Relaxed structures: Bi2InSbTe6

Sheets with different numbers of (100) layers were taken from layered Bi2InSbTe6, stacked as in the bulk. Indices refer to the conventional cell of the ordered crystal (Cm). Each sheet stands free in vacuum, and its atoms and in-plane lattice relaxed.

Bi2InSbTe6 (Cm), relaxed in PBE+D3(BJ) (VASP):
{"group": "Cm", "cell": {"a": 20.154, "b": 4.329, "c": 7.445, "beta": 97.53}, "sites": [["Bi", "2a", 0.4008, 0, 0.7997], ["Bi", "2a", 0.4014, 0.5, 0.3002], ["In", "2a", 0.1007, 0.5, 0.1991], ["Sb", "2a", 0.1007, 0, 0.6988], ["Te", "2a", 0.0039, 0.5, 0.4969], ["Te", "2a", 0.0056, 0, 0.01], ["Te", "2a", 0.1797, 0, 0.3925], ["Te", "2a", 0.1829, 0.5, 0.8952], ["Te", "2a", 0.3118, 0, 0.1031], ["Te", "2a", 0.3125, 0.5, 0.6046]]}

A sheet of Bi2InSbTe6 (Cm), 1 layer, relaxed in PBE+D3(BJ) (VASP):
10
Lattice="4.2972 0 0 0 7.3855 0 0 0 20.418" pbc="T T F"
Te 0 2.427 6.541
Te 2.149 6.134 6.48
In 2.149 1.21 8.113
Sb 0 4.897 8.127
Te 0 0.065 10.044
Te 2.149 3.648 10.087
Bi 2.149 6.169 12.137
Bi 0 2.473 12.166
Te 2.149 1.237 13.947
Te 0 4.976 13.922

A sheet of Bi2InSbTe6 (Cm), 2 layers, relaxed in PBE+D3(BJ) (VASP):
20
Lattice="4.312 0 0 0 7.4105 0 0 0 30.403" pbc="T T F"
Te 0 2.432 6.519
Te 2.156 6.154 6.452
In 2.156 1.208 8.085
Sb 0 4.911 8.091
Te 0 0.061 10.012
Te 2.156 3.666 10.045
Bi 0 2.482 12.101
Bi 2.156 6.183 12.1
Te 2.156 1.254 13.896
Te 0 4.977 13.882
Te 0 0.063 16.509
Te 2.156 3.76 16.571
In 0 2.535 18.15
Sb 2.156 6.236 18.16
Te 2.156 1.387 20.066
Te 0 4.991 20.11
Bi 0 0.109 22.166
Bi 2.156 3.807 22.175
Te 2.156 6.314 23.933
Te 0 2.574 23.957
